Computed properties of InGa2AlS5O (Cm)

This crystal was built from Ga3AlO6 (Cm; itself made from Ga2O3 by substitution) by replacing 83.3% of the O by S in an ordered pattern, then replacing 33.3% of the Ga by In in an ordered pattern.

Method
The geometry is from PBE (Quantum ESPRESSO, 50 Ry cutoff) under symmetry constraints. Single-point runs followed with the hybrid HSE06@PBE (GPAW). Values from the machine-learned potential SevenNet-0 follow a separate relaxation.

Computing times, on virtual CPUs of a shared server
Method | k-points | One run
PBE (Quantum ESPRESSO) | 8×4×8 | 3.7 min on 8 CPUs
r2SCAN+D3(BJ) (VASP) | 8×4×8 | not given
HSE06@PBE (GPAW) | 4×2×4 | not given
SevenNet-0 | n/a | under 1 s on 1 CPU
One run is the wall time to compute the 10-atom cell from scratch, at fixed geometry with those k-points, plus any analysis of its bands, orbitals and charges, which differs between methods.

A machine-learned potential finds that this structure, once disturbed, distorts and gains at least 62 meV per atom. The HSE06@PBE k-mesh misses a band edge, which was reached by a step of 0.16 eV along the PBE bands. The formation energy's elemental references include the S8 molecule.

Structure
data_InGa2AlS5O
_symmetry_space_group_name_H-M 'Cm'
_symmetry_Int_Tables_number 8
_cell_length_a 15.772
_cell_length_b 3.577
_cell_length_c 6.841
_cell_angle_alpha 90
_cell_angle_beta 101.55
_cell_angle_gamma 90
loop_
_atom_site_label
_atom_site_fract_x
_atom_site_fract_y
_atom_site_fract_z
S1 0.4958 0 0.2031
S2 0.5201 0 0.6975
O1 0.1555 0 0.531
S3 0.8177 0 0.445
S4 0.8091 0 0.923
S5 0.1692 0 0.1217
Al1 0.6518 0 0.3609
In1 0.3622 0 0.7193
Ga1 0.11 0 0.7796
Ga2 0.9086 0 0.2189

Properties
Property | PBE | HSE06@PBE | SevenNet-0
Band gap (eV) | 0.60 | 1.45 | n/a
Formation energy (eV/atom) | −0.801 | n/a | −0.816
Volume per atom (Å³) | 18.91 | n/a | 19.09

In PBE the gap is indirect; the valence edge is mainly S p.

Stability
At 0 K, SevenNet-0 finds it unstable, with imaginary vibration in a supercell of 40 atoms (down to 47i cm⁻¹).